Relaxed structures from a DFT study of interstitial Ar in Y2O3 (Ia-3)

They can include metastable forms and reference structures, such as a clean host or a free molecule. Learned potentials proposed many of the starting structures, and made any amorphous part.

A periodic cell (ArO96Y64, charge +2), relaxed in r2SCAN:
161
Lattice="-10.6087 -10.6087 0 -10.6087 0 -10.6087 0 -10.6087 -10.6087" pbc="T T T"
O -12.125 -11.97 -20.175
O -14.891 -14.409 -19.845
O -17.307 -16.962 -19.726
Y -13.624 -15.899 -18.569
Y -12.937 -10.599 -18.567
Y -15.926 -13.248 -18.233
Y -10.581 -7.991 -18.224
O -17.31 -14.853 -17.414
O -14.55 -11.639 -17.41
O -9.219 -9.587 -17.418
O -16.966 -19.708 -17.29
O -14.882 -17.404 -17.285
O -11.666 -12.093 -17.295
O -19.727 -17.294 -16.962
O -14.438 -14.523 -16.962
O -12.093 -9.231 -16.958
Y -13.258 -18.201 -15.924
Y -15.928 -15.893 -15.929
Y -18.576 -13.586 -15.928
Y -13.277 -12.913 -15.926
Y -10.616 -10.611 -15.922
Y -7.968 -8.297 -15.919
Y -10.593 -5.309 -15.898
Y -15.894 -21.111 -15.842
O -17.419 -17.278 -14.901
O -12.103 -14.528 -14.89
O -9.136 -11.985 -14.862
O -14.427 -9.228 -14.881
O -14.396 -19.802 -14.832
O -11.651 -17.403 -14.545
O -16.977 -14.408 -14.529
O -14.882 -12.1 -14.528
O -9.579 -9.113 -14.547
O -11.658 -6.795 -14.542
O -14.553 -16.921 -14.399
O -19.858 -14.856 -14.431
O -9.233 -14.891 -14.422
O -11.996 -11.651 -14.425
O -6.699 -9.532 -14.4
Y -10.581 -13.245 -13.661
Y -15.916 -18.573 -13.648
Y -18.282 -15.929 -13.322
Y -12.894 -15.928 -13.3
Y -13.587 -10.578 -13.298
Y -8.315 -10.6 -13.262
Y -12.93 -5.293 -13.256
Y -3 -10.598 -13.232
Y -10.611 -18.57 -12.924
Y -15.911 -13.268 -12.914
Y -5.32 -13.247 -12.905
Y -10.624 -7.952 -12.932
O -12.004 -20.154 -12.093
O -9.241 -16.96 -12.096
O -11.534 -14.456 -12.069
O -6.71 -11.638 -12.096
O -11.985 -9.559 -12.099
O -6.452 -6.907 -12.071
O -9.265 -6.337 -12.105
O -14.473 -14.845 -12.027
O -20.219 -12.096 -12.019
O -9.607 -12.09 -11.983
O -17.306 -11.702 -12.006
O -14.836 -9.067 -12.013
O -4.277 -9.061 -11.973
O -11.663 -3.802 -11.99
O -12.112 -17.284 -11.661
O -17.381 -14.62 -11.668
O -14.403 -11.96 -11.681
O -9.126 -9.221 -11.665
O -12.118 -6.675 -11.668
O -6.823 -14.534 -11.647
O -3.834 -11.959 -11.638
Y -12.967 -13.458 -10.873
Y -5.346 -5.587 -10.877
Y -18.706 -13.01 -10.708
Y -15.885 -10.477 -10.707
Y -7.967 -18.224 -10.609
Y -10.602 -15.949 -10.61
Y -5.313 -15.907 -10.606
Y -7.978 -12.912 -10.608
Y -10.586 -10.556 -10.591
Y -5.331 -10.584 -10.607
Y -0.017 -10.597 -10.607
Y -13.244 -8.269 -10.599
Y -2.644 -8.29 -10.606
Y -8.03 -7.628 -10.599
Y -10.658 -5.313 -10.602
Y -13.281 -2.983 -10.608
O -9.168 -14.533 -9.56
O -12.085 -11.941 -9.58
O -17.442 -9.255 -9.586
O -14.43 -6.666 -9.565
O -3.805 -6.585 -9.563
O -9.171 -3.944 -9.58
O -6.819 -9.199 -9.549
Ar -15.156 -14.091 -9.399
O -9.583 -17.408 -9.228
O -12.137 -14.792 -9.206
O -6.364 -12.082 -9.236
O -11.649 -9.089 -9.219
O -1.053 -9.102 -9.228
O -9.572 -6.787 -9.22
O -6.654 -6.299 -9.199
O -9.251 -1.038 -9.16
O -9.239 -11.648 -9.101
O -14.526 -9.522 -9.139
O -3.943 -9.513 -9.109
O -12.015 -4.246 -9.116
O -17.343 -12.634 -8.925
O -16.2 -11.675 -8.796
Y -10.62 -13.239 -8.294
Y -15.923 -7.947 -8.298
Y -5.323 -7.942 -8.289
Y -10.636 -2.639 -8.305
Y -8.308 -15.908 -7.958
Y -7.62 -10.598 -7.951
Y -8.293 -5.278 -7.972
Y -18.231 -10.615 -7.947
Y -12.936 -10.575 -7.945
Y -2.883 -5.406 -7.874
Y -10.611 -7.941 -7.602
Y -5.404 -2.509 -7.111
O -9.234 -9.551 -6.791
O -1.344 -6.371 -6.8
O -11.997 -6.334 -6.803
O -9.594 -14.421 -6.687
O -11.651 -12.082 -6.686
O -6.35 -9.09 -6.673
O -4.228 -6.804 -6.676
O -6.706 -4.286 -6.715
O -9.574 -3.802 -6.694
O -14.479 -11.563 -6.639
O -9.101 -6.668 -6.357
O -3.79 -3.919 -6.434
O -6.809 -11.973 -6.348
O -12.108 -9.211 -6.342
O -6.858 -1.295 -6.133
Y -13.22 -12.88 -5.267
Y -10.606 -10.589 -5.307
Y -5.317 -10.61 -5.306
Y -7.967 -8.295 -5.299
Y -2.64 -7.644 -5.278
Y -10.617 -5.306 -5.33
Y -5.31 -5.347 -5.275
Y -8.021 -3.031 -5.246
O -9.124 -11.979 -4.26
O -6.794 -6.686 -4.258
O -1.501 -3.934 -4.273
O -9.563 -9.116 -3.92
O -6.335 -3.817 -3.925
O -4.273 -1.485 -3.908
O -11.995 -11.633 -3.804
O -6.68 -9.574 -3.785
O -3.922 -6.354 -3.813
Y -10.636 -13.255 -3.012
Y -5.31 -7.943 -3.004
Y -8.308 -10.604 -2.65
Y -7.615 -5.311 -2.636
O -3.941 -4.249 -1.497
O -6.357 -6.807 -1.377
O -9.127 -9.231 -1.052

A periodic cell (ArO96Y64, charge -2), relaxed in r2SCAN:
161
Lattice="-10.6087 -10.6087 0 -10.6087 0 -10.6087 0 -10.6087 -10.6087" pbc="T T T"
O -12.053 -12.028 -20.24
O -14.873 -14.43 -19.842
O -17.295 -16.945 -19.721
Y -13.669 -15.975 -18.584
Y -12.836 -10.653 -18.519
Y -15.924 -13.278 -18.193
Y -10.601 -7.956 -18.21
O -11.115 -11.718 -17.616
O -17.342 -14.846 -17.38
Ar -12.151 -14.072 -17.422
O -9.18 -9.487 -17.395
O -16.934 -19.732 -17.278
O -14.862 -17.432 -17.281
O -14.471 -11.712 -17.319
O -14.591 -14.582 -16.977
O -19.724 -17.27 -16.936
O -12.119 -9.19 -16.933
Y -13.273 -18.242 -15.898
Y -18.578 -13.597 -15.905
Y -10.619 -10.588 -15.906
Y -5.308 -10.619 -15.903
Y -7.937 -8.28 -15.899
Y -10.612 -5.303 -15.906
Y -15.871 -15.854 -15.764
Y -13.61 -13.101 -15.498
O -14.419 -19.89 -14.862
O -14.421 -9.175 -14.858
O -17.419 -17.308 -14.792
O -11.995 -14.554 -14.823
O -9.13 -11.986 -14.84
O -11.648 -17.402 -14.552
O -17.097 -14.409 -14.493
O -12.076 -11.694 -14.45
O -9.531 -9.092 -14.513
O -11.653 -6.8 -14.524
O -14.534 -17.103 -14.371
O -19.881 -14.881 -14.4
O -9.209 -14.872 -14.432
O -15.081 -11.884 -14.412
O -6.682 -9.599 -14.417
Y -15.928 -18.602 -13.564
Y -10.633 -13.264 -13.6
Y -13.028 -15.821 -13.302
Y -8.301 -10.617 -13.251
Y -12.914 -5.306 -13.267
Y -18.244 -15.924 -13.237
Y -13.642 -10.586 -13.238
Y -2.999 -10.625 -13.25
Y -10.635 -18.529 -12.923
Y -15.803 -13.399 -12.941
Y -5.306 -13.261 -12.912
Y -10.607 -7.972 -12.914
O -11.989 -20.168 -12.118
O -9.234 -16.94 -12.101
O -6.678 -11.656 -12.09
O -17.287 -11.609 -12.105
O -11.99 -9.572 -12.096
O -9.228 -6.399 -12.109
O -11.645 -14.408 -11.955
O -20.164 -12.099 -12.023
O -9.565 -12.103 -11.972
O -14.877 -9.094 -11.979
O -4.257 -9.148 -11.958
O -11.64 -3.823 -12.028
O -14.517 -14.979 -11.884
O -6.354 -6.83 -11.939
O -3.812 -12.011 -11.65
O -12.107 -6.697 -11.664
O -12.102 -17.305 -11.619
O -17.373 -14.574 -11.64
O -6.804 -14.528 -11.65
O -14.41 -11.999 -11.612
O -9.123 -9.253 -11.631
Y -18.479 -12.895 -10.69
Y -7.966 -18.212 -10.604
Y -10.636 -15.919 -10.612
Y -5.321 -15.908 -10.614
Y -13.267 -13.623 -10.581
Y -7.966 -12.918 -10.598
Y -15.915 -10.618 -10.621
Y -10.623 -10.625 -10.604
Y -5.281 -10.639 -10.577
Y -13.266 -8.302 -10.607
Y -2.643 -8.306 -10.592
Y -7.956 -7.644 -10.59
Y -10.594 -5.322 -10.637
Y -13.238 -3.041 -10.619
Y -5.324 -5.332 -10.543
O -9.119 -14.532 -9.554
O -6.784 -9.26 -9.564
O -17.409 -9.217 -9.557
O -14.453 -6.7 -9.584
O -9.036 -3.938 -9.639
O -12.1 -11.988 -9.539
O -3.805 -6.713 -9.519
O -11.995 -4.367 -9.262
O -9.116 -0.982 -9.261
O -9.565 -17.41 -9.223
O -14.878 -14.435 -9.164
O -16.921 -12.097 -9.228
O -6.361 -12.117 -9.223
O -11.659 -9.116 -9.231
O -1.024 -9.127 -9.231
O -9.564 -6.804 -9.231
O -11.989 -14.876 -9.089
O -9.238 -11.653 -9.107
O -14.534 -9.561 -9.107
O -3.907 -9.605 -9.086
O -6.687 -6.407 -9.066
Y -10.418 -2.565 -8.479
Y -10.615 -13.267 -8.29
Y -15.926 -7.959 -8.285
Y -5.288 -7.985 -8.288
Y -18.222 -10.588 -7.951
Y -12.923 -10.612 -7.952
Y -7.62 -10.615 -7.951
Y -8.287 -5.311 -7.96
Y -8.298 -15.903 -7.934
Y -3.001 -5.307 -7.936
Y -10.62 -7.954 -7.616
Y -5.304 -2.649 -7.6
O -14.534 -11.654 -6.789
O -9.241 -9.567 -6.801
O -12 -6.382 -6.803
O -1.377 -6.339 -6.79
O -6.662 -4.266 -6.797
O -9.597 -14.417 -6.671
O -11.655 -12.102 -6.673
O -6.378 -9.092 -6.694
O -4.271 -6.798 -6.665
O -9.468 -3.809 -6.743
O -9.116 -6.686 -6.357
O -6.792 -11.963 -6.343
O -12.109 -9.243 -6.35
O -3.809 -3.927 -6.32
O -6.81 -1.374 -6.35
Y -13.263 -12.916 -5.299
Y -10.616 -10.599 -5.3
Y -5.291 -10.552 -5.327
Y -7.968 -8.292 -5.308
Y -2.654 -7.593 -5.296
Y -10.584 -5.331 -5.28
Y -5.312 -5.294 -5.299
Y -7.97 -2.984 -5.315
O -9.129 -11.969 -4.275
O -6.813 -6.665 -4.26
O -1.509 -3.927 -4.27
O -9.58 -9.098 -3.936
O -6.351 -3.8 -3.923
O -4.266 -1.512 -3.92
O -11.995 -11.649 -3.811
O -6.697 -9.514 -3.829
O -3.939 -6.325 -3.8
Y -10.612 -13.255 -3.007
Y -5.314 -7.94 -2.997
Y -8.281 -10.6 -2.671
Y -7.618 -5.292 -2.651
O -3.934 -4.276 -1.501
O -6.36 -6.79 -1.377
O -9.111 -9.207 -1.07
Y -10.594 -10.583 -0.046

A periodic cell (ArO96Y64, charge -1, atomic moments summing to 0.6 μB), relaxed in r2SCAN:
161
Lattice="-10.6087 -10.6087 0 -10.6087 0 -10.6087 0 -10.6087 -10.6087" pbc="T T T"
O -12.053 -12.023 -20.234
O -14.866 -14.433 -19.822
O -17.297 -16.949 -19.721
Y -13.667 -15.982 -18.597
Y -12.835 -10.643 -18.524
Y -15.918 -13.276 -18.187
Y -10.601 -7.954 -18.211
O -11.167 -11.749 -17.58
O -17.334 -14.864 -17.389
Ar -12.149 -14.121 -17.411
O -9.188 -9.501 -17.397
O -16.937 -19.727 -17.283
O -14.881 -17.428 -17.289
O -14.444 -11.726 -17.294
O -19.717 -17.274 -16.943
O -14.599 -14.58 -16.92
O -12.117 -9.188 -16.934
Y -13.271 -18.235 -15.904
Y -21.211 -15.909 -15.907
Y -18.566 -13.597 -15.905
Y -10.616 -10.584 -15.907
Y -5.302 -10.612 -15.904
Y -7.948 -8.295 -15.901
Y -15.927 -15.913 -15.838
Y -13.601 -13.066 -15.522
O -14.417 -19.867 -14.857
O -14.419 -9.18 -14.86
O -17.424 -17.313 -14.814
O -12.047 -14.564 -14.791
O -9.133 -11.985 -14.841
O -11.652 -17.406 -14.542
O -17.026 -14.42 -14.509
O -12.081 -11.699 -14.454
O -9.534 -9.096 -14.512
O -11.647 -6.793 -14.527
O -14.544 -17.036 -14.391
O -19.85 -14.871 -14.407
O -9.223 -14.868 -14.431
O -15.066 -11.909 -14.417
O -6.677 -9.59 -14.412
Y -15.919 -18.593 -13.572
Y -10.626 -13.264 -13.6
Y -12.98 -15.878 -13.262
Y -2.995 -10.62 -13.25
Y -12.909 -5.302 -13.264
Y -18.23 -15.925 -13.243
Y -13.633 -10.567 -13.239
Y -8.3 -10.615 -13.25
Y -10.619 -18.543 -12.922
Y -15.859 -13.342 -12.909
Y -5.303 -13.259 -12.91
Y -10.6 -7.964 -12.917
O -11.984 -20.164 -12.114
O -9.235 -16.94 -12.102
O -6.679 -11.654 -12.087
O -17.272 -11.639 -12.113
O -11.986 -9.571 -12.1
O -9.217 -6.389 -12.112
O -14.525 -14.936 -11.96
O -11.653 -14.408 -11.957
O -20.157 -12.095 -12.02
O -9.568 -12.106 -11.974
O -14.873 -9.094 -11.979
O -4.254 -9.136 -11.962
O -6.344 -6.817 -11.954
O -11.635 -3.816 -12.026
O -12.1 -6.695 -11.664
O -12.107 -17.296 -11.64
O -17.378 -14.559 -11.647
O -6.802 -14.529 -11.648
O -14.4 -11.992 -11.629
O -3.807 -12.005 -11.649
O -9.119 -9.247 -11.632
Y -18.496 -12.895 -10.672
Y -7.964 -18.212 -10.609
Y -10.626 -15.913 -10.607
Y -5.322 -15.905 -10.61
Y -13.264 -13.616 -10.58
Y -7.959 -12.916 -10.598
Y -15.908 -10.613 -10.614
Y -10.614 -10.62 -10.603
Y -5.281 -10.634 -10.583
Y -13.255 -8.299 -10.607
Y -2.643 -8.31 -10.591
Y -7.949 -7.638 -10.596
Y -10.59 -5.319 -10.638
Y -5.31 -5.326 -10.562
Y -13.235 -3.036 -10.619
O -9.12 -14.532 -9.561
O -6.782 -9.252 -9.563
O -17.405 -9.222 -9.568
O -14.449 -6.702 -9.584
O -9.041 -3.933 -9.63
O -12.099 -11.986 -9.545
O -3.799 -6.703 -9.538
O -11.997 -4.368 -9.261
O -9.568 -17.407 -9.229
O -14.873 -14.431 -9.186
O -16.922 -12.096 -9.232
O -6.349 -12.115 -9.217
O -11.654 -9.115 -9.231
O -1.023 -9.125 -9.231
O -9.555 -6.804 -9.232
O -9.127 -0.985 -9.243
O -11.986 -14.871 -9.093
O -9.23 -11.649 -9.108
O -14.533 -9.564 -9.114
O -3.906 -9.601 -9.086
O -6.677 -6.389 -9.085
Y -10.432 -2.567 -8.466
Y -10.609 -13.261 -8.291
Y -15.929 -7.968 -8.3
Y -5.283 -7.975 -8.293
Y -18.218 -10.588 -7.951
Y -12.92 -10.608 -7.951
Y -7.613 -10.611 -7.953
Y -8.284 -5.306 -7.96
Y -8.306 -15.906 -7.946
Y -2.996 -5.305 -7.939
Y -10.616 -7.953 -7.617
Y -5.301 -2.648 -7.603
O -14.531 -11.65 -6.79
O -9.234 -9.562 -6.802
O -12.005 -6.385 -6.802
O -1.371 -6.333 -6.791
O -6.659 -4.263 -6.799
O -9.58 -14.41 -6.673
O -11.65 -12.098 -6.677
O -6.367 -9.093 -6.693
O -4.267 -6.793 -6.671
O -9.472 -3.812 -6.735
O -9.119 -6.683 -6.35
O -6.778 -11.967 -6.342
O -12.106 -9.239 -6.346
O -3.804 -3.922 -6.329
O -6.803 -1.369 -6.35
Y -13.256 -12.913 -5.3
Y -10.611 -10.599 -5.304
Y -5.295 -10.543 -5.326
Y -7.964 -8.289 -5.307
Y -2.649 -7.586 -5.299
Y -10.583 -5.333 -5.281
Y -5.307 -5.289 -5.3
Y -7.966 -2.98 -5.317
O -9.114 -11.97 -4.277
O -6.808 -6.663 -4.261
O -1.495 -3.924 -4.271
O -9.57 -9.103 -3.933
O -6.354 -3.797 -3.923
O -4.26 -1.503 -3.92
O -11.986 -11.646 -3.81
O -6.687 -9.523 -3.827
O -3.933 -6.323 -3.801
Y -10.604 -13.253 -3.008
Y -5.312 -7.932 -2.996
Y -8.278 -10.602 -2.672
Y -7.617 -5.289 -2.653
O -3.93 -4.273 -1.491
O -6.357 -6.784 -1.377
O -9.104 -9.213 -1.071
Y -10.593 -10.584 -0.042

A periodic cell (ArO96Y64, charge +1, atomic moments summing to 0.9 μB), relaxed in r2SCAN:
161
Lattice="-10.6087 -10.6087 0 -10.6087 0 -10.6087 0 -10.6087 -10.6087" pbc="T T T"
O -12.114 -11.99 -20.183
Ar -19.791 -19.798 -19.796
O -17.315 -16.948 -19.76
O -14.873 -14.416 -19.838
Y -13.609 -15.92 -18.567
Y -12.936 -10.603 -18.56
Y -15.925 -13.266 -18.22
Y -10.715 -7.882 -18.13
O -17.3 -14.878 -17.411
O -14.545 -11.66 -17.412
O -16.951 -19.76 -17.319
O -14.878 -17.412 -17.299
O -11.672 -12.104 -17.291
O -9.205 -9.65 -17.263
O -19.761 -17.318 -16.95
O -14.428 -14.543 -16.964
O -12.116 -9.216 -16.937
Y -13.266 -18.221 -15.926
Y -15.919 -15.919 -15.919
Y -18.567 -13.61 -15.92
Y -13.276 -12.932 -15.914
Y -10.632 -10.63 -15.883
Y -7.955 -8.324 -15.906
Y -10.611 -5.289 -15.889
O -14.416 -19.838 -14.873
O -17.412 -17.299 -14.878
O -12.107 -14.548 -14.883
O -9.121 -12.002 -14.867
O -14.429 -9.236 -14.878
O -11.658 -17.413 -14.545
O -16.963 -14.428 -14.542
O -14.883 -12.106 -14.547
O -9.57 -9.121 -14.515
O -11.658 -6.798 -14.53
O -14.542 -16.964 -14.428
O -19.838 -14.874 -14.417
O -9.236 -14.878 -14.428
O -12.005 -11.679 -14.408
O -6.681 -9.574 -14.429
Y -15.919 -18.568 -13.608
Y -10.618 -13.271 -13.609
Y -18.221 -15.924 -13.264
Y -12.932 -15.912 -13.273
Y -13.609 -10.617 -13.269
Y -8.301 -10.619 -13.262
Y -3.009 -10.611 -13.27
Y -12.919 -5.305 -13.256
Y -10.609 -18.556 -12.934
Y -15.912 -13.274 -12.931
Y -5.305 -13.255 -12.919
Y -10.615 -7.956 -12.913
O -11.989 -20.184 -12.113
O -9.216 -16.939 -12.116
O -14.548 -14.882 -12.106
O -17.29 -11.671 -12.102
O -6.682 -11.653 -12.111
O -11.991 -9.569 -12.11
O -9.234 -6.351 -12.107
O -11.677 -14.407 -12.004
O -20.185 -12.112 -11.988
O -9.569 -12.108 -11.994
O -14.864 -9.12 -12.002
O -4.272 -9.123 -11.997
O -6.352 -6.806 -11.992
O -11.653 -3.807 -11.987
O -12.104 -17.29 -11.672
O -17.413 -14.545 -11.658
O -6.798 -14.529 -11.659
O -14.407 -12.004 -11.678
O -3.806 -11.987 -11.653
O -9.117 -9.238 -11.658
O -12.11 -6.684 -11.655
Y -7.882 -18.122 -10.71
Y -10.627 -15.883 -10.625
Y -5.288 -15.887 -10.611
Y -13.268 -13.608 -10.617
Y -18.56 -12.936 -10.603
Y -7.959 -12.911 -10.614
Y -15.881 -10.626 -10.627
Y -10.616 -10.615 -10.617
Y -5.314 -10.611 -10.615
Y -13.259 -8.303 -10.617
Y -2.683 -8.281 -10.623
Y -7.964 -7.62 -10.615
Y -10.615 -5.315 -10.612
Y -5.315 -5.311 -10.616
Y -13.27 -3.009 -10.611
O -17.261 -9.202 -9.654
O -9.12 -14.507 -9.57
O -12.108 -11.992 -9.57
O -6.81 -9.237 -9.57
O -14.425 -6.68 -9.576
O -3.824 -6.681 -9.568
O -9.117 -3.958 -9.574
O -9.648 -17.263 -9.205
O -14.877 -14.427 -9.236
O -16.936 -12.116 -9.216
O -6.352 -12.106 -9.234
O -11.65 -9.119 -9.239
O -1.176 -9.088 -9.212
O -9.57 -6.809 -9.236
O -12.002 -14.864 -9.12
O -9.239 -11.649 -9.12
O -14.508 -9.57 -9.12
O -3.959 -9.576 -9.117
O -6.69 -6.355 -9.121
O -11.998 -4.273 -9.124
O -9.211 -1.178 -9.084
Y -10.616 -13.26 -8.304
Y -15.903 -7.96 -8.329
Y -5.317 -7.959 -8.303
Y -10.626 -2.684 -8.28
Y -8.328 -15.904 -7.961
Y -12.911 -10.614 -7.958
Y -7.621 -10.614 -7.963
Y -8.302 -5.319 -7.96
Y -3.01 -5.301 -7.966
Y -18.121 -10.715 -7.887
Y -10.615 -7.964 -7.62
Y -5.281 -2.683 -7.601
O -14.528 -11.659 -6.798
O -9.237 -9.572 -6.803
O -11.991 -6.352 -6.807
O -1.417 -6.309 -6.757
O -6.684 -4.274 -6.799
O -9.576 -14.426 -6.681
O -11.652 -12.11 -6.682
O -6.355 -9.121 -6.69
O -4.274 -6.801 -6.684
O -9.567 -3.825 -6.681
O -6.808 -11.992 -6.353
O -9.12 -6.692 -6.354
O -12.105 -9.234 -6.349
O -3.807 -3.932 -6.345
O -6.756 -1.416 -6.31
Y -13.256 -12.92 -5.305
Y -15.886 -10.611 -5.29
Y -10.615 -10.618 -5.314
Y -5.31 -10.618 -5.316
Y -7.956 -8.302 -5.318
Y -2.683 -7.602 -5.282
Y -10.616 -5.316 -5.312
Y -5.307 -5.309 -5.309
Y -7.964 -3.011 -5.302
O -9.123 -11.998 -4.272
O -6.799 -6.685 -4.273
O -1.497 -3.925 -4.253
O -9.573 -9.117 -3.952
O -6.345 -3.807 -3.932
O -4.253 -1.497 -3.926
O -11.987 -11.654 -3.805
O -6.682 -9.568 -3.823
O -3.932 -6.346 -3.807
Y -10.611 -13.272 -3.008
Y -5.301 -7.965 -3.01
Y -8.278 -10.632 -2.683
Y -7.601 -5.282 -2.682
O -3.925 -4.253 -1.498
O -6.309 -6.756 -1.416
O -9.087 -9.21 -1.179
Y -0.104 -0.101 -0.097

A periodic cell (ArO48Y32, charge +2), relaxed in r2SCAN:
81
Lattice="0 0 -10.6087 0 10.6087 0 10.6087 0 0" pbc="T T T"
Y 5.372 5.311 -10.606
Y 8.035 7.627 -10.595
O 3.947 1.376 -9.638
O 1.603 6.688 -9.589
O 9.235 9.241 -9.572
O 6.879 3.926 -9.548
O 1.084 3.852 -9.262
O 4.469 9.048 -9.324
O 9.627 1.532 -9.232
O 6.413 6.814 -9.224
O 1.601 9.611 -9.184
O 6.777 1.026 -9.1
O 3.99 4.253 -9.109
O 9.309 6.302 -9.129
Y 0.151 7.919 -8.379
Y 5.378 2.665 -8.307
Y 3.378 10.45 -8.161
Y 2.379 5.295 -7.957
Y 7.604 5.379 -7.965
Y 8.39 10.597 -7.948
Y 10.336 3.038 -7.761
Y 5.391 7.93 -7.589
Ar 1.294 1.011 -7.203
O 10.445 9.635 -6.933
O 3.961 6.358 -6.789
O 6.724 9.6 -6.753
O 4.178 1.507 -6.715
O 6.349 3.825 -6.669
O 9.158 4.447 -6.711
O 1.109 6.769 -6.698
O 9.329 8.699 -6.724
O 1.421 3.837 -6.402
O 3.884 9.232 -6.382
O 9.209 1.487 -6.344
O 6.791 6.69 -6.317
Y 5.341 0.045 -5.302
Y 7.959 3.057 -5.263
Y 5.327 5.337 -5.292
Y 0.031 5.363 -5.259
Y 2.669 7.669 -5.319
Y 2.788 2.463 -5.214
Y 7.834 8.222 -5.159
Y 10.441 0.104 -4.967
O 6.85 1.404 -4.266
O 1.463 9.319 -4.267
O 3.855 3.99 -4.229
O 9.133 6.683 -4.201
O 1.129 1.563 -3.995
O 9.612 3.823 -3.911
O 4.296 6.849 -3.934
O 6.316 9.181 -3.889
O 3.986 1.129 -3.807
O 6.713 4.3 -3.789
O 1.426 6.394 -3.807
O 9.181 9.513 -3.759
Y 5.377 2.7 -2.956
Y 0.046 7.951 -2.968
Y 2.403 0.022 -2.653
Y 7.627 0.038 -2.624
Y 8.345 5.301 -2.61
Y 3.05 5.366 -2.63
Y 0.069 2.705 -2.295
Y 5.358 7.956 -2.291
O 9.322 1.044 -1.536
O 1.458 4.282 -1.509
O 6.747 6.361 -1.472
O 4.007 9.592 -1.518
O 6.431 1.532 -1.38
O 4.317 3.842 -1.374
O 9.623 6.817 -1.369
O 1.117 9.131 -1.396
O 1.571 1.401 -1.08
O 6.888 9.238 -1.055
O 9.207 3.93 -1.021
O 3.896 6.689 -1.044
Y 5.443 0.017 -0.062
Y 0.087 5.349 -0.051
Y 2.74 8.302 -0.068
Y 0.095 0.02 -0.013
Y 8.026 2.323 -0.011
Y 2.728 3.007 -0.014

A periodic cell (ArO48Y32, charge -2), relaxed in r2SCAN:
81
Lattice="0 0 -10.6087 0 10.6087 0 10.6087 0 0" pbc="T T T"
Y 7.941 2.294 -10.591
Y 2.651 2.996 -10.577
Y 5.286 5.302 -10.593
Y 10.591 5.337 -10.552
Y 7.971 7.599 -10.561
Y 5.242 10.605 -10.557
O 3.786 1.376 -9.57
O 6.766 3.921 -9.553
O 1.496 6.7 -9.557
O 9.137 9.215 -9.557
O 9.556 1.505 -9.26
O 1.407 9.634 -9.269
O 1.024 3.821 -9.231
O 6.335 6.79 -9.218
O 4.249 9.086 -9.195
O 6.649 1.038 -9.114
O 3.911 4.252 -9.103
O 9.209 6.322 -9.094
Y 5.253 2.616 -8.292
Y 0.15 8.069 -8.208
Y 7.592 5.318 -7.955
Y 8.262 10.588 -7.973
Y 2.273 5.284 -7.942
Y 2.902 10.436 -7.827
Y 10.56 2.655 -7.619
Y 5.306 7.951 -7.579
O 1.375 1.15 -6.829
O 9.178 4.269 -6.776
O 3.888 6.339 -6.805
O 6.682 9.556 -6.784
O 4.251 1.448 -6.677
O 6.283 3.823 -6.688
O 0.953 6.628 -6.712
O 9.442 9.073 -6.676
O 9.018 1.424 -6.542
O 1.478 3.908 -6.338
O 6.769 6.665 -6.328
O 3.963 9.179 -6.259
Y 0.27 10.327 -5.577
Y 2.516 7.688 -5.456
Y 7.878 3.047 -5.358
Y 5.313 0.004 -5.286
Y 2.668 2.326 -5.308
Y 5.251 5.343 -5.287
Y 10.59 5.273 -5.28
Y 7.936 8.277 -5.254
O 6.692 1.422 -4.276
O 9.083 6.629 -4.256
O 3.808 3.935 -4.247
O 1.513 9.215 -4.138
Ar 9.302 1.275 -4.003
O 1.235 1.565 -3.869
O 9.574 3.891 -3.865
O 4.263 6.798 -3.907
O 6.316 9.117 -3.874
O 3.956 1.031 -3.778
O 6.668 4.28 -3.819
O 1.373 6.334 -3.835
O 9.157 9.344 -3.7
Y 5.29 2.645 -2.99
Y -0.001 7.918 -2.957
Y 2.989 5.332 -2.669
Y 2.311 0.027 -2.634
Y 8.293 5.299 -2.64
Y 7.534 10.529 -2.571
Y 5.268 7.935 -2.288
Y 0.051 2.713 -2.236
O 1.381 4.303 -1.462
O 6.668 6.339 -1.465
O 3.922 9.564 -1.467
O 9.164 1.013 -1.389
O 6.31 1.465 -1.365
O 4.248 3.818 -1.363
O 1.028 9.11 -1.378
O 9.548 6.778 -1.348
O 1.468 1.41 -1.02
O 9.123 3.917 -1.007
O 3.796 6.674 -1.032
O 6.76 9.204 -0.977
Y 2.637 8.313 -0.004
Y 10.581 10.607 -0.012
